Crystal record: Mn2Al2SiGe (P4/nmm)

Mn2Al2SiGe was modelled from MnAlGe (P4/nmm) by making a 2 + 2 superlattice of Ge and Si (001) planes.

Method
The geometry is from PBEsol (VASP, 500 eV cutoff) under symmetry constraints. Values from the machine-learned potential SevenNet-0 follow a separate relaxation.

Computing times, on virtual CPUs of a shared Intel Xeon server
Method | k-points | One run
PBEsol (VASP) | 9×9×3 | 2.8 min on 4 CPUs
SevenNet-0 | n/a | under 1 s on 1 CPU
One run is the wall time to compute the 12-atom cell from scratch, at fixed geometry with those k-points, plus any analysis of its bands, orbitals and charges, which differs between methods.

The formation energy's elemental references include antiferromagnetic fcc Mn. The density of states is a broadened average over interpolated bands, and can be 20% or more from the value at the Fermi level itself. Bulk Mn2Al2SiGe (2 + 2 superlattice) was computed with parallel spins. At its relaxed geometry under PBEsol, one antiparallel start ends about 195 meV per magnetic atom higher, and no other order was tried.

Structure
The crystal is tetragonal (P4/nmm). Its primitive cell in extended XYZ format, in Å:
12
Lattice="3.8224 0 0 0 3.8224 0 0 0 11.5163" pbc="T T T"
Al 0 1.911 4.1
Al 0 1.911 9.715
Al 1.911 0 1.801
Al 1.911 0 7.416
Mn 1.911 1.911 0
Mn 1.911 1.911 5.758
Mn 0 0 0
Mn 0 0 5.758
Si 1.911 0 4.316
Si 0 1.911 7.201
Ge 1.911 0 9.917
Ge 0 1.911 1.599

Properties
Formation energy (eV/atom): PBEsol gives −0.299, SevenNet-0 gives −0.302
Spin moment per atom (μB): PBEsol gives 0.55
Volume per atom (Å³): PBEsol gives 14.02, SevenNet-0 gives 14.48
Bulk modulus (GPa): SevenNet-0 gives 116
Density of states within 0.4 eV of E_F (states/eV per atom): PBEsol gives 0.52

It has no band gap in PBEsol, and the states at the Fermi level are mainly Mn d.

Stability
At 0 K, SevenNet-0 finds no imaginary vibration in a supercell of 48 atoms.